Relaxed structures: Au7Cu3

Biaxial strain was applied to Au7Cu3 in the (100) plane. Positive strain is tensile. Indices refer to the conventional cell of the ordered crystal (C2). On the hexagonal axes of the simpler crystal in which Cu and Au aren't told apart, (100) is of the type {11-24}. The atoms and the rest of the lattice relaxed, so that the only stress is the imposed one.

Au7Cu3 (C2), -3% biaxial strain in the (100) plane, relaxed in PBE (GPAW):
{"group": "C2", "cell": {"a": 10.298, "b": 4.845, "c": 7.023, "beta": 109.76}, "sites": [["Au", "2b", 0, 0.0338, 0.5], ["Au", "4c", 0.0934, 0.5383, 0.7081], ["Au", "4c", 0.1877, 0.043, 0.9122], ["Au", "4c", 0.1961, 0.3614, 0.3836], ["Cu", "2a", 0, 0.366, 0], ["Cu", "4c", 0.0942, 0.8574, 0.195]]}

Au7Cu3 (C2), -1.5% biaxial strain in the (100) plane, relaxed in PBE (GPAW):
{"group": "C2", "cell": {"a": 10.091, "b": 4.92, "c": 7.131, "beta": 110.51}, "sites": [["Au", "2b", 0, 0.0305, 0.5], ["Au", "4c", 0.0945, 0.5359, 0.7079], ["Au", "4c", 0.1874, 0.041, 0.911], ["Au", "4c", 0.1967, 0.3627, 0.3848], ["Cu", "2a", 0, 0.3716, 0], ["Cu", "4c", 0.0965, 0.8593, 0.1962]]}

Au7Cu3 (C2), +1.5% biaxial strain in the (100) plane, relaxed in PBE (GPAW) (doubtful):
{"group": "C2", "cell": {"a": 9.731, "b": 5.069, "c": 7.348, "beta": 112.21}, "sites": [["Au", "2b", 0, 0.0292, 0.5], ["Au", "4c", 0.0971, 0.5369, 0.7077], ["Au", "4c", 0.187, 0.0434, 0.9081], ["Au", "4c", 0.1967, 0.3585, 0.3864], ["Cu", "2a", 0, 0.3806, 0], ["Cu", "4c", 0.1004, 0.8563, 0.1958]]}

Au7Cu3 (C2), +3% biaxial strain in the (100) plane, relaxed in PBE (GPAW) (doubtful):
{"group": "C2", "cell": {"a": 9.59, "b": 5.144, "c": 7.457, "beta": 113.05}, "sites": [["Au", "2b", 0, 0.0306, 0.5], ["Au", "4c", 0.0986, 0.539, 0.7076], ["Au", "4c", 0.187, 0.0459, 0.9067], ["Au", "4c", 0.1962, 0.3547, 0.3868], ["Cu", "2a", 0, 0.3848, 0], ["Cu", "4c", 0.1013, 0.8528, 0.1944]]}

Au7Cu3 (C2), +3% biaxial strain in the (100) plane, other dimensions held, relaxed in PBE (GPAW):
{"group": "C2", "cell": {"a": 9.933, "b": 5.144, "c": 7.457, "beta": 111.92}, "sites": [["Au", "2b", 0, 0.0287, 0.5], ["Au", "4c", 0.0962, 0.5364, 0.7088], ["Au", "4c", 0.1861, 0.0418, 0.909], ["Au", "4c", 0.1967, 0.36, 0.385], ["Cu", "2a", 0, 0.3781, 0], ["Cu", "4c", 0.1003, 0.8585, 0.1974]]}
